Relaxed structures: ZnSiO3

Films of ZnSiO3 with (11-20) faces were cut to different thicknesses. Each has the bulk's composition, and bare surfaces. The in-plane lattice was held at the bulk's, and all atoms relaxed.

The (11-20) surface of ZnSiO3 (R-3), 4.8 Å film, relaxed in HSE06:
20
Lattice="7.1558 -0.0237 0 -0.8482 5.2897 0 0 0 17.2407" pbc="T T F"
O 1.834 2.087 6.534
O 3.622 4.905 6.79
O 6.467 0.975 6.965
Zn 3.84 1.454 6.997
Si 0.899 1.092 7.513
Zn 2.139 3.829 7.504
Si 5.088 4.764 7.615
O -0.282 4.608 7.769
O 4.714 2.987 7.944
O 2.492 0.617 8.329
O 0.662 2.016 8.912
O 4.747 4.912 9.296
O 2.588 3.314 9.472
Si 4.373 3.135 9.626
Si 2.255 1.541 9.728
Zn 0.167 4.094 9.737
Zn 6.469 1.155 10.244
O 3.842 1.634 10.275
O 5.84 2.994 10.451
O 1.32 0.546 10.706

The (11-20) surface of ZnSiO3 (R-3), 4.8 Å film, relaxed in PBEsol:
20
Lattice="7.1578 0.0004 0 -0.8306 5.282 0 0 0 17.2407" pbc="T T F"
O 1.849 2.124 6.533
O 3.626 4.929 6.778
O 6.465 1.017 6.951
Zn 3.832 1.483 7.008
Si 0.903 1.105 7.503
Zn 2.159 3.849 7.53
Si 5.102 4.786 7.606
O -0.26 4.597 7.754
O 4.727 2.996 7.939
O 2.5 0.612 8.322
O 0.664 2.029 8.919
O 4.764 4.928 9.302
O 2.593 3.326 9.487
Si 4.389 3.137 9.635
Si 2.26 1.536 9.738
Zn 0.174 4.075 9.711
Zn 6.489 1.159 10.233
O 3.857 1.625 10.289
O 5.865 2.995 10.462
O 1.315 0.517 10.708

The (11-20) surface of ZnSiO3 (R-3), 4.8 Å film, relaxed in r2SCAN:
20
Lattice="7.151 -0.011 0 -0.8382 5.2812 0 0 0 17.2407" pbc="T T F"
O 1.834 2.106 6.537
O 3.62 4.904 6.785
O 6.457 0.993 6.96
Zn 3.842 1.466 7.007
Si 0.897 1.101 7.506
Zn 2.128 3.845 7.515
Si 5.09 4.767 7.608
O -0.267 4.598 7.759
O 4.719 2.985 7.949
O 2.5 0.62 8.328
O 0.657 2.015 8.913
O 4.75 4.92 9.292
O 2.585 3.318 9.481
Si 4.379 3.138 9.633
Si 2.26 1.534 9.735
Zn 0.19 4.071 9.725
Zn 6.465 1.158 10.234
O 3.85 1.632 10.281
O 5.849 3.001 10.456
O 1.322 0.529 10.703

The (11-20) surface of ZnSiO3 (R-3), 7.1 Å film, relaxed in HSE06:
30
Lattice="7.1558 -0.0237 0 -0.8482 5.2897 0 0 0 19.6201" pbc="T T F"
O 1.3 2.176 6.42
O 3.714 4.718 6.614
Zn 2.354 3.536 6.993
O 6.293 0.988 7.05
Zn 4.271 1.299 7.458
Si 0.771 1.149 7.551
Si 5.096 4.68 7.582
O -0.308 4.678 7.708
O 4.793 3.064 8.193
O 2.49 0.954 8.253
O 0.488 1.827 9.111
O 4.486 5.154 9.1
O 2.448 3.366 9.247
Zn 0.385 3.892 9.391
Si 2.196 1.679 9.809
Si 4.112 3.587 9.812
Zn 5.922 1.374 10.23
O 3.86 1.9 10.373
O 1.822 0.112 10.52
O 5.819 3.439 10.509
O 1.515 2.202 11.427
O 3.818 4.312 11.367
O 6.616 0.588 11.912
Si 1.212 0.586 12.039
Si 5.537 4.117 12.069
Zn 2.037 3.967 12.162
Zn 3.954 1.73 12.628
O 0.015 4.278 12.57
O 2.594 0.548 13.006
O 5.007 3.09 13.2

The (11-20) surface of ZnSiO3 (R-3), 7.1 Å film, relaxed in PBEsol:
30
Lattice="7.1578 0.0004 0 -0.8306 5.282 0 0 0 19.6201" pbc="T T F"
O 1.299 2.207 6.411
O 3.713 4.737 6.603
O 6.293 1.018 7.016
Zn 2.396 3.518 7.004
Si 0.773 1.159 7.539
Zn 4.264 1.317 7.467
Si 5.113 4.699 7.566
O -0.285 4.667 7.698
O 2.495 0.948 8.249
O 4.81 3.071 8.187
O 0.482 1.831 9.115
O 4.502 5.18 9.096
O 2.453 3.376 9.242
Zn 0.394 3.895 9.379
Si 2.2 1.68 9.811
Si 4.128 3.602 9.809
Zn 5.933 1.388 10.241
O 3.874 1.906 10.378
O 1.826 0.103 10.524
O 5.845 3.452 10.505
O 1.517 2.211 11.433
O 3.832 4.334 11.371
O 6.612 0.615 11.922
Si 1.214 0.584 12.054
Si 5.554 4.123 12.081
Zn 2.063 3.966 12.154
Zn 3.931 1.765 12.616
O 0.035 4.265 12.604
O 2.615 0.546 13.017
O 5.028 3.075 13.21

The (11-20) surface of ZnSiO3 (R-3), 7.1 Å film, relaxed in r2SCAN:
30
Lattice="7.151 -0.011 0 -0.8382 5.2812 0 0 0 19.6201" pbc="T T F"
O 1.3 2.189 6.422
O 3.708 4.723 6.615
O 6.287 1.002 7.036
Zn 2.361 3.536 7.006
Si 0.769 1.151 7.545
Zn 4.262 1.316 7.452
Si 5.098 4.685 7.575
O -0.297 4.668 7.705
O 4.8 3.065 8.193
O 2.495 0.948 8.253
O 0.485 1.825 9.109
O 4.491 5.163 9.098
O 2.45 3.368 9.244
Zn 0.392 3.887 9.388
Si 2.199 1.674 9.808
Si 4.114 3.596 9.812
Zn 5.921 1.383 10.232
O 3.863 1.902 10.376
O 1.821 0.107 10.522
O 5.827 3.445 10.511
O 1.512 2.205 11.427
O 3.818 4.323 11.367
O 6.61 0.603 11.915
Si 1.214 0.585 12.045
Si 5.544 4.119 12.076
Zn 2.051 3.954 12.168
Zn 3.952 1.735 12.614
O 0.026 4.268 12.584
O 2.605 0.547 13.005
O 5.013 3.081 13.198

The (11-20) surface of ZnSiO3 (R-3), 9.5 Å film, relaxed in HSE06:
40
Lattice="7.1558 -0.0237 0 -0.8482 5.2897 0 0 0 21.9995" pbc="T T F"
O 1.352 2.175 6.383
O 3.69 4.761 6.638
O 6.284 1.032 7.045
Zn 2.316 3.583 7.047
Si 0.772 1.189 7.523
Zn 4.219 1.337 7.466
Si 5.079 4.729 7.595
O -0.326 4.729 7.752
O 4.788 3.11 8.223
O 2.45 0.989 8.296
O 0.482 1.957 9.036
O 4.443 5.224 9.105
O 2.426 3.463 9.224
Zn 0.396 4.061 9.516
Si 2.118 1.77 9.825
Si 4.077 3.665 9.828
Zn 5.999 1.553 10.002
O 3.8 1.969 10.32
O 5.75 3.537 10.572
O 1.746 0.258 10.653
O 1.408 2.375 11.346
O 3.711 4.362 11.427
O 6.51 0.64 11.68
Zn 4.31 1.056 11.998
Si 1.036 0.863 12.174
Si 5.385 4.234 12.171
Zn 1.91 3.862 12.484
O -0.12 4.46 12.776
O 5.019 2.675 12.894
O 2.672 0.676 12.963
O 0.704 1.644 13.703
O 4.673 4.789 13.777
O 2.631 3.194 14.247
Si 4.383 3.17 14.404
Zn 6.091 1.273 14.533
Si 2.382 1.444 14.477
O 4.026 1.578 14.955
Zn -0.01 4.34 14.952
O 5.772 3.138 15.361
O 1.802 0.458 15.616

The (11-20) surface of ZnSiO3 (R-3), 9.5 Å film, relaxed in PBEsol:
40
Lattice="7.1578 0.0004 0 -0.8306 5.282 0 0 0 21.9995" pbc="T T F"
O 1.343 2.213 6.364
O 3.685 4.788 6.623
O 6.279 1.067 7.008
Zn 2.358 3.568 7.044
Si 0.77 1.206 7.505
Zn 4.209 1.361 7.473
Si 5.092 4.753 7.576
O -0.308 4.724 7.741
O 4.799 3.124 8.212
O 2.45 0.994 8.284
O 0.471 1.971 9.034
O 4.454 5.253 9.1
O 2.426 3.481 9.215
Zn 0.398 4.068 9.5
Si 2.117 1.78 9.822
Si 4.085 3.683 9.822
Zn 6.007 1.566 10.011
O 3.808 1.98 10.315
O 1.751 0.255 10.647
O 5.771 3.548 10.565
O 1.413 2.386 11.352
O 3.72 4.376 11.434
O 6.514 0.662 11.685
Zn 4.314 1.076 11.988
Si 1.046 0.861 12.178
Si 5.406 4.241 12.177
Zn 1.935 3.855 12.5
O -0.093 4.442 12.784
O 5.037 2.671 12.9
O 2.692 0.671 12.965
O 0.714 1.647 13.715
O 4.692 4.8 13.787
O 2.641 3.199 14.259
Si 4.399 3.17 14.423
Zn 6.112 1.28 14.526
Si 2.394 1.435 14.494
O 4.043 1.575 14.991
Zn -0.025 4.355 14.955
O 5.806 3.136 15.377
O 1.82 0.428 15.636

The (11-20) surface of ZnSiO3 (R-3), 9.5 Å film, relaxed in r2SCAN:
40
Lattice="7.151 -0.011 0 -0.8382 5.2812 0 0 0 21.9995" pbc="T T F"
O 1.351 2.186 6.382
O 3.683 4.767 6.637
O 6.278 1.043 7.03
Zn 2.321 3.582 7.054
Si 0.771 1.19 7.517
Zn 4.208 1.353 7.459
Si 5.081 4.732 7.588
O -0.315 4.716 7.749
O 4.793 3.109 8.22
O 2.454 0.983 8.295
O 0.478 1.952 9.034
O 4.447 5.229 9.102
O 2.425 3.467 9.219
Zn 0.4 4.053 9.515
Si 2.12 1.767 9.824
Si 4.075 3.671 9.827
Zn 5.99 1.561 10
O 3.801 1.972 10.322
O 5.758 3.54 10.571
O 1.749 0.254 10.655
O 1.407 2.381 11.345
O 3.711 4.365 11.428
O 6.506 0.652 11.677
Zn 4.317 1.063 11.999
Si 1.036 0.868 12.175
Si 5.394 4.234 12.172
Zn 1.918 3.863 12.485
O -0.107 4.45 12.78
O 5.022 2.676 12.897
O 2.678 0.683 12.965
O 0.702 1.652 13.704
O 4.676 4.796 13.78
O 2.633 3.201 14.25
Si 4.388 3.174 14.412
Zn 6.099 1.271 14.541
Si 2.386 1.446 14.483
Zn -0.003 4.335 14.946
O 4.029 1.581 14.969
O 5.786 3.139 15.363
O 1.805 0.449 15.617
